Sc2PbSnO6 (Pmm2)

The starting structure is that of BiFeO3 (P4mm), with Fe replaced by equal parts of Pb and Sn and Bi replaced by Sc in one ordered arrangement.

How was it computed?
The geometry is from PBEsol (VASP, 520 eV cutoff) under symmetry constraints. Single-point runs followed with the hybrid PBE0 (VASP). Values from the machine-learned potential SevenNet-l3i5 follow a separate relaxation.

Computing times, on virtual CPUs of a shared server
Method | k-points | One run
PBEsol (VASP) | 9×4×5 | 92 s on 4 CPUs
LAK (VASP) | 9×4×5 | 3.3 min on 6 CPUs
PBE0 (VASP) | 5×2×3 | 7.9 min on 8 CPUs
SevenNet-l3i5 | n/a | under 1 s on 1 CPU
One run is the wall time to compute the 10-atom cell from scratch, at fixed geometry with those k-points, plus any analysis of its bands, orbitals and charges, which differs between methods.

A machine-learned potential finds that this structure, once disturbed, distorts and gains at least 326 meV per atom. The PBE0 k-mesh misses a band edge, which was reached by a step of 0.21 eV along the PBEsol bands. Spin-orbit coupling is left out of the properties listed below, though the crystal holds Pb.

Where are the atoms?
The crystal is orthorhombic (Pmm2). Its primitive cell in extended XYZ format, in Å:
10
Lattice="3.5215 0 0 0 7.5152 0 0 0 5.9527" pbc="T T T"
O 0 0 1.506
O 0 1.867 4.211
O 1.761 0 4.566
O 0 3.758 0.158
O 0 5.648 4.211
O 1.761 3.758 4.016
Sc 1.761 2.218 5.256
Sc 1.761 5.297 5.256
Sn 0 0 3.425
Pb 0 3.758 2.612

What is known of its stability?
At 0 K, SevenNet-l3i5 finds it unstable, with imaginary vibration at the zone centre (down to 220i cm⁻¹).

What does the calculation predict?
Property | Method and value
Band gap (eV) | PBEsol gives 0.94, PBE0 gives 2.68
Formation energy (eV/atom) | PBEsol gives −2.075, SevenNet-l3i5 gives −2.002
Volume per atom (Å³) | PBEsol gives 15.75, SevenNet-l3i5 gives 16.02
Harmonic-mean electron mass (m_e) | PBEsol gives 0.822
Harmonic-mean hole mass (m_e) | PBEsol gives 0.72

In PBEsol the gap is indirect; the valence edge is mainly O p; the conduction edge is mainly Sc d, Pb p and O p.